Relaxed structures: TiCuAl4

Films of TiCuAl4 with (100) faces were cut to different thicknesses. Each has the bulk's composition, and bare surfaces. Indices refer to the conventional cell of the ordered crystal (P4/nmm). The in-plane lattice was held at the bulk's, and all atoms relaxed.

The (100) surface of TiCuAl4 (P4/nmm), 6.0 Å film, relaxed in PBE (GPAW):
18
Lattice="4.0374 0 0 0 13.46 0 0 0 17.0203" pbc="T T F"
Al 1.009 6.435 5.921
Cu 3.028 7.86 6.024
Al 1.009 3.937 6.822
Al 1.009 8.926 7.028
Al 1.009 0.334 7.062
Ti 3.028 2.106 7.151
Al 3.028 4.463 8.51
Cu 1.009 5.935 8.51
Al 3.028 7.196 8.51
Al 3.028 9.807 8.51
Ti 1.009 11.337 8.51
Al 3.028 13.068 8.51
Ti 3.028 2.106 9.869
Al 1.009 0.334 9.958
Al 1.009 8.926 9.992
Al 1.009 3.937 10.198
Cu 3.028 7.86 10.996
Al 1.009 6.435 11.1

The (100) surface of TiCuAl4 (P4/nmm), 8.0 Å film, relaxed in PBE (GPAW):
24
Lattice="4.0374 0 0 0 13.46 0 0 0 19.0305" pbc="T T F"
Ti 3.028 1.296 6.288
Al 1.009 7.766 6.738
Al 1.009 2.83 7.013
Cu 3.028 9.122 6.991
Al 1.009 10.493 7.511
Al 1.009 0.215 7.583
Al 3.028 4.19 7.878
Al 3.028 12.2 7.955
Cu 1.009 5.614 8.067
Al 3.028 7.028 8.495
Ti 3.028 1.474 9.006
Al 3.028 9.878 9.365
Al 1.009 3.582 9.665
Ti 1.009 11.986 10.025
Al 1.009 6.432 10.536
Cu 3.028 7.846 10.963
Al 1.009 1.26 11.076
Al 1.009 9.27 11.152
Al 3.028 13.245 11.448
Al 3.028 2.967 11.519
Cu 1.009 4.338 12.04
Al 3.028 10.63 12.017
Al 3.028 5.694 12.293
Ti 1.009 12.164 12.743
